Computed properties of Pd2Pt2SiGe (Imma)

Pd2Pt2SiGe was derived from PdPtGe (P4/nmm) by replacing 50% of the Ge by Si in an ordered pattern.

How was it computed?
PBEsol: plane-wave DFT, gave the structure
HSE06: hybrid DFT, relaxed for itself
MACE-MPA-0: machine-learned potential, relaxed for itself
r2SCAN: meta-GGA DFT, relaxed for itself

Computing times, on virtual CPUs of a shared AMD EPYC server
Method | k-points | One run
PBEsol | 7×7×7 | 97 s on 1 CPU
r2SCAN | 7×7×7 | 83 s on 1 CPU
HSE06 | 7×7×7 | 69 s on 16 CPUs
MACE-MPA-0 | n/a | under 1 s on 1 CPU
One run is the wall time to compute the 12-atom cell from scratch, at fixed geometry with those k-points, plus any analysis of its bands, orbitals and charges, which differs between methods.

HSE06 tends to make a metal's bands too wide and its moments too large, so a GGA is often nearer to measurement. The density of states is a broadened average over interpolated bands, and can be 20% or more from the value at the Fermi level itself.

Where are the atoms?
data_Pd2Pt2SiGe
_symmetry_space_group_name_H-M 'Imma'
_symmetry_Int_Tables_number 74
_cell_length_a 5.376
_cell_length_b 5.383
_cell_length_c 12.589
_cell_angle_alpha 90
_cell_angle_beta 90
_cell_angle_gamma 90
loop_
_atom_site_label
_atom_site_fract_x
_atom_site_fract_y
_atom_site_fract_z
Si1 0 0.25 0.6245
Ge1 0 0.25 0.1173
Pd1 0 0.25 0.4409
Pd2 0 0.75 0.07
Pt1 0.25 0.0014 0.75

What is known of its stability?
At 0 K, PBEsol finds almost no stiffness against one strain. Its PBEsol energy of mixing from PdPtGe and PdPtSi in the P4/nmm structure is +4 meV/atom.

What does the calculation predict?
Formation energy (eV/atom): PBEsol gives −0.576, HSE06 gives −0.727, MACE-MPA-0 gives −0.539, r2SCAN gives −0.559
Volume per atom (Å³): PBEsol gives 15.18, HSE06 gives 15.36, MACE-MPA-0 gives 15.75, r2SCAN gives 15.48
Bulk modulus (GPa): r2SCAN gives 177
Density of states within 0.4 eV of E_F (states/eV per atom): PBEsol gives 0.21, HSE06 gives 0.16, r2SCAN gives 0.20
Shear modulus (GPa): r2SCAN gives 31
Debye temperature from elasticity (K): r2SCAN gives 212

It has no band gap in PBEsol. It has none in HSE06 either.